Relaxed structures: Sn3GeSi2N8

One point defect at a time was put into Sn3GeSi2N8: N vacancy (site 2 of 8); Si vacancy (site 2 of 2). The perfect cell has 28 atoms. Its lattice was held, and the atoms relaxed.

Sn3GeSi2N8 (Pm), relaxed in PBEsol (Quantum ESPRESSO):
{"group": "Pm", "cell": {"a": 8.126, "b": 3.173, "c": 8.274, "beta": 118.0}, "sites": [["Ge", "1b", 0.7641, 0.5, 0.168], ["N", "1a", 0.326, 0, 0.2726], ["N", "1a", 0.3289, 0, 0.6954], ["N", "1a", 0.7468, 0, 0.0451], ["N", "1a", 0.9968, 0, 0.715], ["N", "1b", 0.0023, 0.5, 0.3691], ["N", "1b", 0.3015, 0.5, 0.9736], ["N", "1b", 0.6331, 0.5, 0.6402], ["N", "1b", 0.6393, 0.5, 0.3016], ["Si", "1a", 0.2366, 0, 0.8455], ["Si", "1b", 0.3979, 0.5, 0.2151], ["Sn", "1a", 0.1775, 0, 0.4191], ["Sn", "1a", 0.603, 0, 0.7677], ["Sn", "1b", 0.8462, 0.5, 0.572]]}

A neutral N vacancy (site 2 of 8) in Sn3GeSi2N8 (Pm), 28-atom cell, relaxed in PBEsol (Quantum ESPRESSO) (doubtful: the result may have an error that comes from the set-up or the analysis):
27
Lattice="0 -6.3452 0 8.4476 0 0.0848 -4.1501 3.1726 6.986" pbc="T T T"
N 3.029 -4.759 0.081
N 5.876 -3.193 0.563
N 5.876 0.02 0.563
Si 5.982 -4.759 1.401
Si 5.812 -1.586 1.428
Sn 2.193 -4.759 1.944
N 1.078 -3.101 1.906
Sn 2.408 -1.586 1.935
N 1.078 -0.072 1.906
N -1.091 -4.759 2.397
N -1.251 -1.586 2.441
N 4.399 -1.586 2.454
Si -0.363 -3.128 2.842
Si -0.363 -0.045 2.842
Ge 4.781 1.586 3.794
N 2.884 1.586 3.956
Ge 4.548 -1.586 4.272
N 0.019 -3.134 4.513
N 0.019 -0.038 4.513
N 2.732 -1.586 4.669
N 5.237 -3.219 4.843
N 5.237 0.047 4.843
Sn 1.875 -3.306 5.385
Sn 1.875 0.134 5.385
Sn -1.483 -3.17 5.864
Sn -1.483 -0.002 5.864
N -1.086 1.586 6.982

A neutral Si vacancy (site 2 of 2) in Sn3GeSi2N8 (Pm), 28-atom cell, spin-polarized, relaxed in PBEsol (Quantum ESPRESSO):
27
Lattice="0 -6.3452 0 8.4476 0 0.0848 -4.1501 3.1726 6.986" pbc="T T T"
N 6.163 -2.979 0.372
N 6.163 -0.193 0.372
Si 5.916 -1.586 1.351
Sn 2.434 -1.586 1.918
Sn 2.347 -4.759 1.982
N 1.161 -3.137 1.974
N 1.161 -0.036 1.974
N 4.432 -4.759 2.26
N -1.202 -1.586 2.436
N 4.47 -1.586 2.358
N -1.039 -4.759 2.804
Si -0.344 -3.139 2.813
Si -0.344 -0.034 2.813
Ge 4.602 1.586 4.089
Ge 4.552 -1.586 4.187
N 2.704 1.586 4.345
N -0.013 -3.011 4.52
N 2.712 -1.586 4.455
N -0.013 -0.162 4.52
N 5.156 -3.187 4.886
N 5.156 0.014 4.886
Sn 1.842 -3.19 5.374
Sn 1.842 0.018 5.374
Sn -1.549 -3.171 5.841
Sn -1.549 -0.001 5.841
N -1.11 1.586 6.93
N -1.355 -1.586 6.972
